Relaxed structures: LaCu2P2

In LaCu2P2, every Cu atom was replaced by Zn or Rh. Each began in the structure of LaCu2P2, and the atoms and the lattice relaxed within its symmetry.

LaCu2P2 (I4/mmm), relaxed in LDA (VASP):
{"group": "I4/mmm", "cell": {"a": 3.858, "c": 10.771}, "sites": [["Cu", "4d", 0, 0.5, 0.25], ["La", "2a", 0, 0, 0], ["P", "4e", 0, 0, 0.3703]]}

LaCu2P2 (I4/mmm), relaxed in MS-B86bl (VASP):
{"group": "I4/mmm", "cell": {"a": 3.905, "c": 11.032}, "sites": [["Cu", "4d", 0, 0.5, 0.25], ["La", "2a", 0, 0, 0], ["P", "4e", 0, 0, 0.37]]}

LaCu2P2 (I4/mmm), relaxed in SCAN (GPAW):
{"group": "I4/mmm", "cell": {"a": 3.9, "c": 11.148}, "sites": [["Cu", "4d", 0, 0.5, 0.25], ["La", "2a", 0, 0, 0], ["P", "4e", 0, 0, 0.368]]}

LaCu2P2 (I4/mmm), relaxed in HSE06 (our DFT code):
{"group": "I4/mmm", "cell": {"a": 3.94, "c": 10.929}, "sites": [["Cu", "4d", 0, 0.5, 0.25], ["La", "2a", 0, 0, 0], ["P", "4e", 0, 0, 0.3723]]}

LaCu2P2 (I4/mmm), relaxed in HSEsol (our DFT code):
{"group": "I4/mmm", "cell": {"a": 3.908, "c": 10.782}, "sites": [["Cu", "4d", 0, 0.5, 0.25], ["La", "2a", 0, 0, 0], ["P", "4e", 0, 0, 0.372]]}

LaZn2P2 (I4/mmm), relaxed in PBEsol (our DFT code):
{"group": "I4/mmm", "cell": {"a": 3.815, "c": 12.367}, "sites": [["La", "2a", 0, 0, 0], ["P", "4e", 0, 0, 0.3769], ["Zn", "4d", 0, 0.5, 0.25]]}

LaZn2P2 (I4/mmm), relaxed in LDA (VASP):
{"group": "I4/mmm", "cell": {"a": 3.786, "c": 12.293}, "sites": [["La", "2a", 0, 0, 0], ["P", "4e", 0, 0, 0.3764], ["Zn", "4d", 0, 0.5, 0.25]]}

LaZn2P2 (I4/mmm), relaxed in MS-B86bl (VASP):
{"group": "I4/mmm", "cell": {"a": 3.851, "c": 12.609}, "sites": [["La", "2a", 0, 0, 0], ["P", "4e", 0, 0, 0.3755], ["Zn", "4d", 0, 0.5, 0.25]]}

LaZn2P2 (I4/mmm), relaxed in HSE06 (our DFT code):
{"group": "I4/mmm", "cell": {"a": 3.857, "c": 12.669}, "sites": [["La", "2a", 0, 0, 0], ["P", "4e", 0, 0, 0.374], ["Zn", "4d", 0, 0.5, 0.25]]}

LaZn2P2 (I4/mmm), relaxed in HSEsol (our DFT code):
{"group": "I4/mmm", "cell": {"a": 3.819, "c": 12.515}, "sites": [["La", "2a", 0, 0, 0], ["P", "4e", 0, 0, 0.3745], ["Zn", "4d", 0, 0.5, 0.25]]}

LaRh2P2 (I4/mmm), relaxed in PBEsol (our DFT code):
{"group": "I4/mmm", "cell": {"a": 3.9, "c": 11.171}, "sites": [["La", "2a", 0, 0, 0], ["P", "4e", 0, 0, 0.3687], ["Rh", "4d", 0, 0.5, 0.25]]}

LaRh2P2 (I4/mmm), relaxed in LDA (VASP):
{"group": "I4/mmm", "cell": {"a": 3.882, "c": 11.101}, "sites": [["La", "2a", 0, 0, 0], ["P", "4e", 0, 0, 0.3694], ["Rh", "4d", 0, 0.5, 0.25]]}

LaRh2P2 (I4/mmm), relaxed in SCAN (GPAW):
{"group": "I4/mmm", "cell": {"a": 3.91, "c": 11.602}, "sites": [["La", "2a", 0, 0, 0], ["P", "4e", 0, 0, 0.3635], ["Rh", "4d", 0, 0.5, 0.25]]}

LaRh2P2 (I4/mmm), relaxed in HSE06 (our DFT code):
{"group": "I4/mmm", "cell": {"a": 3.879, "c": 11.576}, "sites": [["La", "2a", 0, 0, 0], ["P", "4e", 0, 0, 0.3639], ["Rh", "4d", 0, 0.5, 0.25]]}

LaRh2P2 (I4/mmm), relaxed in HSEsol (our DFT code):
{"group": "I4/mmm", "cell": {"a": 3.878, "c": 11.159}, "sites": [["La", "2a", 0, 0, 0], ["P", "4e", 0, 0, 0.3676], ["Rh", "4d", 0, 0.5, 0.25]]}

LaZn2P2 (I4/mmm), held on the lattice of LaCu2P2, relaxed in r2SCAN (our DFT code):
{"group": "I4/mmm", "cell": {"a": 3.898, "c": 11.231}, "sites": [["La", "2a", 0, 0, 0], ["P", "4e", 0, 0, 0.3761], ["Zn", "4d", 0, 0.5, 0.25]]}

LaZn2P2 (I4/mmm), held on the lattice of LaCu2P2, relaxed in PBEsol (our DFT code):
{"group": "I4/mmm", "cell": {"a": 3.881, "c": 10.853}, "sites": [["La", "2a", 0, 0, 0], ["P", "4e", 0, 0, 0.384], ["Zn", "4d", 0, 0.5, 0.25]]}

LaZn2P2 (I4/mmm), held on the lattice of LaCu2P2, relaxed in LDA (VASP):
{"group": "I4/mmm", "cell": {"a": 3.858, "c": 10.773}, "sites": [["La", "2a", 0, 0, 0], ["P", "4e", 0, 0, 0.3828], ["Zn", "4d", 0, 0.5, 0.25]]}

LaZn2P2 (I4/mmm), held on the lattice of LaCu2P2, relaxed in MS-B86bl (VASP):
{"group": "I4/mmm", "cell": {"a": 3.906, "c": 11.025}, "sites": [["La", "2a", 0, 0, 0], ["P", "4e", 0, 0, 0.3827], ["Zn", "4d", 0, 0.5, 0.25]]}

LaZn2P2 (I4/mmm), held on the lattice of LaCu2P2, relaxed in SCAN (GPAW):
{"group": "I4/mmm", "cell": {"a": 3.9, "c": 11.148}, "sites": [["La", "2a", 0, 0, 0], ["P", "4e", 0, 0, 0.3766], ["Zn", "4d", 0, 0.5, 0.25]]}

LaZn2P2 (I4/mmm), held on the lattice of LaCu2P2, relaxed in HSE06 (our DFT code):
{"group": "I4/mmm", "cell": {"a": 3.94, "c": 10.933}, "sites": [["La", "2a", 0, 0, 0], ["P", "4e", 0, 0, 0.3781], ["Zn", "4d", 0, 0.5, 0.25]]}

LaZn2P2 (I4/mmm), held on the lattice of LaCu2P2, relaxed in HSEsol (our DFT code):
{"group": "I4/mmm", "cell": {"a": 3.907, "c": 10.783}, "sites": [["La", "2a", 0, 0, 0], ["P", "4e", 0, 0, 0.3791], ["Zn", "4d", 0, 0.5, 0.25]]}
